Relaxed structures: W2SnS5Te

Sheets with different numbers of layers were taken from layered W2SnS5Te, stacked as in the bulk. Each sheet stands free in vacuum, and its atoms and in-plane lattice relaxed.

W2SnS5Te (Cm), relaxed in r2SCAN+rVV10:
{"group": "Cm", "cell": {"a": 17.26, "b": 3.341, "c": 7.174, "beta": 108.97}, "sites": [["S", "2a", 0.1017, 0.5, 0.9752], ["S", "2a", 0.1532, 0, 0.5742], ["S", "2a", 0.3548, 0.5, 0.9216], ["S", "2a", 0.4706, 0.5, 0.6566], ["S", "2a", 0.4934, 0, 0.2543], ["Sn", "2a", 0.3619, 0, 0.6636], ["Te", "2a", 0.2561, 0, 0.2643], ["W", "2a", 0.0084, 0, 0.0219], ["W", "2a", 0.1372, 0.5, 0.3248]]}

W2SnS5Te (Cm), relaxed in rVV10:
{"group": "Cm", "cell": {"a": 17.258, "b": 3.407, "c": 7.197, "beta": 106.39}, "sites": [["S", "2a", 0.1008, 0.5, 0.9698], ["S", "2a", 0.1542, 0, 0.5684], ["S", "2a", 0.3593, 0.5, 0.9461], ["S", "2a", 0.4714, 0.5, 0.6647], ["S", "2a", 0.4948, 0, 0.2628], ["Sn", "2a", 0.3553, 0, 0.6608], ["Te", "2a", 0.2569, 0, 0.2428], ["W", "2a", 0.0063, 0, 0.0217], ["W", "2a", 0.1384, 0.5, 0.3194]]}

A sheet of W2SnS5Te (Cm), 1 layer, relaxed in r2SCAN+rVV10:
9
Lattice="9.1811 -0.0611 0 -0.5881 3.2948 0 0 0 16.4424" pbc="T T F"
Te 1.497 1.967 6.367
S 4.653 0.83 6.721
S 6.925 2.936 6.725
W 2.885 0.515 8.257
Sn 8.419 1.503 8.267
W 5.097 2.61 8.302
S 1.513 1.97 9.672
S 6.986 2.947 9.839
S 4.603 0.822 9.87

A sheet of W2SnS5Te (Cm), 1 layer, relaxed in rVV10:
9
Lattice="9.5995 -0.0158 0 -0.5983 3.3518 0 0 0 16.4424" pbc="T T F"
Te 1.659 2.025 6.409
S 7.118 3 6.617
S 4.812 0.859 6.759
Sn 8.758 1.563 8.126
W 5.383 2.69 8.304
W 3.05 0.544 8.367
S 1.692 2.031 9.754
S 7.263 3.026 9.787
S 4.867 0.869 9.899

A sheet of W2SnS5Te (Cm), 2 layers, relaxed in r2SCAN+rVV10:
18
Lattice="9.3281 -0.0329 0 -0.5874 3.291 0 0 0 22.6785" pbc="T T F"
S 6.839 2.919 6.318
Te 1.558 1.976 6.66
S 4.574 0.816 6.76
Sn 8.321 1.485 7.756
W 5.221 2.63 8.218
W 3.025 0.54 8.541
S 7.365 3.013 9.492
S 4.934 0.881 9.89
S 1.745 2.009 9.93
Te 7.457 1.331 12.758
S 3.548 2.331 12.916
S 1.249 0.223 13.035
Sn 5.086 0.908 14.424
W 1.774 2.015 14.572
W 8.282 3.176 14.655
S 7.495 1.338 16.031
S 3.718 2.361 16.036
S 1.329 0.237 16.175

A sheet of W2SnS5Te (Cm), 2 layers, relaxed in rVV10:
18
Lattice="9.6732 -0.0025 0 -0.5982 3.3516 0 0 0 22.6785" pbc="T T F"
Te 1.869 2.063 6.503
S 7.241 3.022 6.518
S 4.965 0.886 6.815
Sn 8.923 1.593 7.942
W 5.581 2.725 8.327
W 3.25 0.58 8.481
S 7.559 3.078 9.682
S 1.875 2.064 9.829
S 5.114 0.913 9.954
Te 7.653 1.366 12.738
S 3.473 2.349 12.792
S 1.139 0.203 12.982
Sn 5.097 0.91 14.293
W 1.744 2.04 14.506
W 8.508 3.248 14.662
S 7.764 1.386 16.046
S 3.667 2.384 15.965
S 1.291 0.23 16.133
